Relaxed structures: ZrTa4C5

Films of ZrTa4C5 were cut with (001) or (110) faces. Each has the bulk's composition, and bare surfaces. Indices refer to the conventional cell of the ordered crystal (I4/mmm). On the cubic axes of the simpler crystal in which Zr and Ta aren't told apart, (001) is of the type {100} and (110) is of the type {100}. The in-plane lattice was held at the bulk's, and all atoms relaxed.

ZrTa4C5 (I4/mmm), relaxed in PBEsol:
{"group": "I4/mmm", "cell": {"a": 3.17, "c": 22.377}, "sites": [["C", "2a", 0, 0, 0], ["C", "4e", 0, 0, 0.2003], ["C", "4e", 0, 0, 0.3976], ["Ta", "4e", 0, 0, 0.1008], ["Ta", "4e", 0, 0, 0.2992], ["Zr", "2b", 0, 0, 0.5]]}

The (001) surface of ZrTa4C5 (I4/mmm), 11.2 Å film, relaxed in r2SCAN:
10
Lattice="3.1891 0 0 0 3.1891 0 0 0 21.9863" pbc="T T F"
C 1.595 1.595 6.439
Ta 0 0 6.599
C 0 0 8.667
Ta 1.595 1.595 8.743
Zr 0 0 10.993
C 1.595 1.595 10.993
Ta 1.595 1.595 13.244
C 0 0 13.319
Ta 0 0 15.387
C 1.595 1.595 15.548

The (001) surface of ZrTa4C5 (I4/mmm), 11.2 Å film, relaxed in PBEsol:
10
Lattice="3.1701 0 0 0 3.1701 0 0 0 21.9863" pbc="T T F"
C 1.585 1.585 6.462
Ta 0 0 6.624
C 0 0 8.688
Ta 1.585 1.585 8.759
Zr 0 0 10.993
C 1.585 1.585 10.993
Ta 1.585 1.585 13.227
C 0 0 13.298
Ta 0 0 15.362
C 1.585 1.585 15.525

The (110) surface of ZrTa4C5 (I4/mmm), 9.0 Å film, relaxed in r2SCAN:
40
Lattice="4.51 0 0 -2.255 11.2512 0 0 0 19.7251" pbc="T T F"
Zr 0 0 6.411
C 2.255 0 6.398
C 0 2.324 6.46
C 2.255 4.51 6.483
C 0 6.741 6.483
C 2.255 8.927 6.46
Ta 2.255 2.31 6.64
Ta 0 8.941 6.64
Ta 0 4.522 6.677
Ta 2.255 6.729 6.677
C 0 0 8.644
Zr 2.255 0 8.736
C 2.255 2.295 8.692
C 0 4.492 8.708
C 2.255 6.759 8.708
C 0 8.956 8.692
Ta 0 2.216 8.799
Ta 2.255 4.513 8.832
Ta 0 6.738 8.832
Ta 2.255 9.035 8.799
Ta 2.255 2.216 10.926
Ta 0 4.513 10.893
Ta 2.255 6.738 10.893
Ta 0 9.035 10.926
Zr 0 0 10.99
C 0 2.295 11.033
C 2.255 4.492 11.017
C 0 6.759 11.017
C 2.255 8.956 11.033
C 2.255 0 11.081
Ta 2.255 4.522 13.049
Ta 0 6.729 13.049
Ta 0 2.31 13.085
Ta 2.255 8.941 13.085
C 0 4.51 13.242
C 2.255 6.741 13.242
C 0 0 13.327
Zr 2.255 0 13.314
C 2.255 2.324 13.265
C 0 8.927 13.265

The (110) surface of ZrTa4C5 (I4/mmm), 9.0 Å film, relaxed in PBEsol:
40
Lattice="4.4833 0 0 -2.2416 11.1887 0 0 0 19.7251" pbc="T T F"
Zr 0 0 6.444
C 2.242 0 6.415
C 0 2.304 6.477
C 2.242 4.485 6.5
C 0 6.704 6.5
C 2.242 8.885 6.477
Ta 2.242 2.288 6.654
Ta 0 4.494 6.687
Ta 2.242 6.695 6.687
Ta 0 8.9 6.654
C 0 0 8.656
Zr 2.242 0 8.747
C 2.242 2.279 8.705
C 0 4.467 8.72
C 2.242 6.722 8.72
C 0 8.909 8.705
Ta 0 2.209 8.799
Ta 2.242 4.488 8.828
Ta 0 6.7 8.828
Ta 2.242 8.98 8.799
Ta 2.242 2.209 10.926
Ta 0 4.488 10.897
Ta 2.242 6.7 10.897
Ta 0 8.98 10.926
Zr 0 0 10.978
C 0 2.279 11.02
C 2.242 4.467 11.005
C 0 6.722 11.005
C 2.242 8.909 11.02
C 2.242 0 11.069
Ta 2.242 4.494 13.038
Ta 0 6.695 13.038
Ta 0 2.288 13.071
Ta 2.242 8.9 13.071
C 2.242 2.304 13.248
C 0 4.485 13.225
C 2.242 6.704 13.225
C 0 8.885 13.248
C 0 0 13.31
Zr 2.242 0 13.281
